Monoclinic Li4Ti5Fe3O16 from first principles

The starting structure is Materials Project mp-777591.

VASP relaxed the atoms and the lattice in PBE+U, with PBE PAW potentials (Li_sv, O, Ti_pv, Fe_pv), a 520 eV cutoff, Gaussian smearing of 0.05 eV, U = 5.3 eV on Fe d and 5×5×3 k-points along the computed cell's own vectors. r2SCAN was run once at that geometry, with no U, from the same starting spins. The spins are collinear and spin–orbit coupling is left out, so no moment has an orbital part. An atom's moment is the part within a sphere round it, so the atoms' moments needn't add up to the cell's. In a test, such moments on V to Ni lay typically 0.2 to 0.4 μB from measured ordered moments. In a test, a search of spin orders like the one below ended with antiparallel spins for three in four known antiferromagnets, and with parallel ones for seven in eight ferromagnets.

Computing times, on virtual CPUs of a shared Intel Xeon server
Method | k-points | Work | Runs | Total CPU time
PBE+U (VASP) | 5×5×3 | 1 cell of 28 atoms, relaxed | 7 | 6.8 h
r2SCAN (VASP) | 5×5×3 | 1 cell of 28 atoms, fixed geometry | 1 | 3.1 h
A total includes any relaxation, mostly from another method's geometry, and further runs for band edges, spin states, other properties or references, whose cells and meshes can differ.

The PBE+U formation energy is against the pure elements, each relaxed by the same method but with no U on Fe. It includes the fitted corrections of Wang et al. (2021) that the Materials Project uses: −0.687 eV for each O and −2.256 eV for each Fe. In a test on known compounds, such values lay typically 0.05 eV per atom from measured enthalpies, and over 0.18 in one case of ten. It doesn't show whether the crystal is stable against other compounds.

The crystal is monoclinic (Cm). Its 28-atom cell in POSCAR format:
Li4Ti5Fe3O16
1.0
5.1813 -2.9687 -0.0034
5.1813 2.9687 -0.0034
-0.0204 0 9.6161
Li O Ti Fe
4 16 5 3
Direct
0.66 0.66 0.898
0.0026 0.0026 0.9927
0.0023 0.0023 0.4928
0.3327 0.3327 0.4004
0.8255 0.3378 0.5941
0.5197 0.5197 0.3357
0.6542 0.6542 0.1029
0.0096 0.0096 0.3052
0.0001 0.0001 0.8039
0.3378 0.8255 0.5941
0.96 0.5061 0.3464
0.5061 0.96 0.3464
0.1714 0.1714 0.0998
0.8301 0.8301 0.5906
0.4741 0.0303 0.839
0.0303 0.4741 0.839
0.3232 0.3232 0.6047
0.6648 0.1803 0.0893
0.4745 0.4745 0.8416
0.1803 0.6648 0.0893
0.1742 0.1742 0.7301
0.8419 0.3509 0.221
0.6652 0.6652 0.5004
0.3509 0.8419 0.221
0.3488 0.3488 0.9979
0.8317 0.8317 0.2104
0.6576 0.1697 0.7104
0.1697 0.6576 0.7104

Spin moments in μB, in the same order of atoms:
PBE+U: 0.00 0.00 0.00 0.00 0.08 0.00 0.03 0.02 0.00 −0.08 0.03 0.02 0.00 0.00 0.09 −0.08 0.00 0.02 0.00 0.02 0.00 0.00 0.01 0.00 0.04 3.72 4.27 −4.27
r2SCAN: 0.00 0.00 0.00 0.00 0.10 0.00 0.07 0.04 0.00 −0.09 0.06 0.06 0.00 0.00 0.10 −0.10 0.00 0.04 0.00 0.05 0.00 −0.05 0.00 −0.06 0.04 3.73 4.07 −4.07

Property | Method and value
Net spin moment of the 28-atom cell | PBE+U gives 4.00 μB, r2SCAN gives 4.11 μB
Formation energy | PBE+U gives −2.804 eV/atom
Volume | PBE+U gives 10.57 Å³ per atom

In PBE+U the state given has antiparallel spins that don't cancel, and a gap at the computed k-points. Its spins started with sizes of 5 μB on Fe. The crystal was first relaxed from a start with parallel spins, and two other patterns of signs were then tried at that geometry. The lower lay 9 meV per atom of Fe below the first state, so it was relaxed in its turn and is the one given. The first had parallel spins, with a net moment of 14.00 μB for this cell. So small a difference leaves the true order open. The relaxation kept the symmetry of the atoms and their starting spins. Any distortions of under 0.02 Å were then averaged out.